Relaxed structures: V4MoAl

Hydrostatic pressure was applied to V4MoAl. The atoms and the lattice relaxed at each pressure.

V4MoAl (P4/mmm), at 2 GPa, relaxed in r2SCAN:
{"group": "P4/mmm", "cell": {"a": 3.066, "c": 8.777}, "sites": [["Al", "1d", 0.5, 0.5, 0.5], ["Mo", "1a", 0, 0, 0], ["V", "2g", 0, 0, 0.3257], ["V", "2h", 0.5, 0.5, 0.1745]]}

V4MoAl (P4/mmm), at 2 GPa, relaxed in PBEsol:
{"group": "P4/mmm", "cell": {"a": 3.044, "c": 8.74}, "sites": [["Al", "1d", 0.5, 0.5, 0.5], ["Mo", "1a", 0, 0, 0], ["V", "2g", 0, 0, 0.325], ["V", "2h", 0.5, 0.5, 0.1743]]}

V4MoAl (P4/mmm), at 2 GPa, relaxed in HSE06:
{"group": "P4/mmm", "cell": {"a": 3.057, "c": 8.725}, "sites": [["Al", "1d", 0.5, 0.5, 0.5], ["Mo", "1a", 0, 0, 0], ["V", "2g", 0, 0, 0.3234], ["V", "2h", 0.5, 0.5, 0.1753]]}

V4MoAl (P4/mmm), at 2 GPa, relaxed in HISS:
{"group": "P4/mmm", "cell": {"a": 3.055, "c": 8.663}, "sites": [["Al", "1d", 0.5, 0.5, 0.5], ["Mo", "1a", 0, 0, 0], ["V", "2g", 0, 0, 0.3229], ["V", "2h", 0.5, 0.5, 0.1758]]}

V4MoAl (P4/mmm), at 4 GPa, relaxed in r2SCAN:
{"group": "P4/mmm", "cell": {"a": 3.057, "c": 8.744}, "sites": [["Al", "1d", 0.5, 0.5, 0.5], ["Mo", "1a", 0, 0, 0], ["V", "2g", 0, 0, 0.3263], ["V", "2h", 0.5, 0.5, 0.1747]]}

V4MoAl (P4/mmm), at 4 GPa, relaxed in PBEsol:
{"group": "P4/mmm", "cell": {"a": 3.034, "c": 8.706}, "sites": [["Al", "1d", 0.5, 0.5, 0.5], ["Mo", "1a", 0, 0, 0], ["V", "2g", 0, 0, 0.3256], ["V", "2h", 0.5, 0.5, 0.1745]]}

V4MoAl (P4/mmm), at 4 GPa, relaxed in HSE06:
{"group": "P4/mmm", "cell": {"a": 3.048, "c": 8.693}, "sites": [["Al", "1d", 0.5, 0.5, 0.5], ["Mo", "1a", 0, 0, 0], ["V", "2g", 0, 0, 0.3242], ["V", "2h", 0.5, 0.5, 0.1754]]}

V4MoAl (P4/mmm), at 4 GPa, relaxed in HISS:
{"group": "P4/mmm", "cell": {"a": 3.046, "c": 8.635}, "sites": [["Al", "1d", 0.5, 0.5, 0.5], ["Mo", "1a", 0, 0, 0], ["V", "2g", 0, 0, 0.3236], ["V", "2h", 0.5, 0.5, 0.1759]]}

V4MoAl (P4/mmm), at 6 GPa, relaxed in r2SCAN:
{"group": "P4/mmm", "cell": {"a": 3.047, "c": 8.713}, "sites": [["Al", "1d", 0.5, 0.5, 0.5], ["Mo", "1a", 0, 0, 0], ["V", "2g", 0, 0, 0.3268], ["V", "2h", 0.5, 0.5, 0.1749]]}

V4MoAl (P4/mmm), at 6 GPa, relaxed in PBEsol:
{"group": "P4/mmm", "cell": {"a": 3.025, "c": 8.675}, "sites": [["Al", "1d", 0.5, 0.5, 0.5], ["Mo", "1a", 0, 0, 0], ["V", "2g", 0, 0, 0.3261], ["V", "2h", 0.5, 0.5, 0.1747]]}

V4MoAl (P4/mmm), at 6 GPa, relaxed in HSE06:
{"group": "P4/mmm", "cell": {"a": 3.039, "c": 8.662}, "sites": [["Al", "1d", 0.5, 0.5, 0.5], ["Mo", "1a", 0, 0, 0], ["V", "2g", 0, 0, 0.3248], ["V", "2h", 0.5, 0.5, 0.1756]]}

V4MoAl (P4/mmm), at 6 GPa, relaxed in HISS:
{"group": "P4/mmm", "cell": {"a": 3.037, "c": 8.609}, "sites": [["Al", "1d", 0.5, 0.5, 0.5], ["Mo", "1a", 0, 0, 0], ["V", "2g", 0, 0, 0.3242], ["V", "2h", 0.5, 0.5, 0.1761]]}
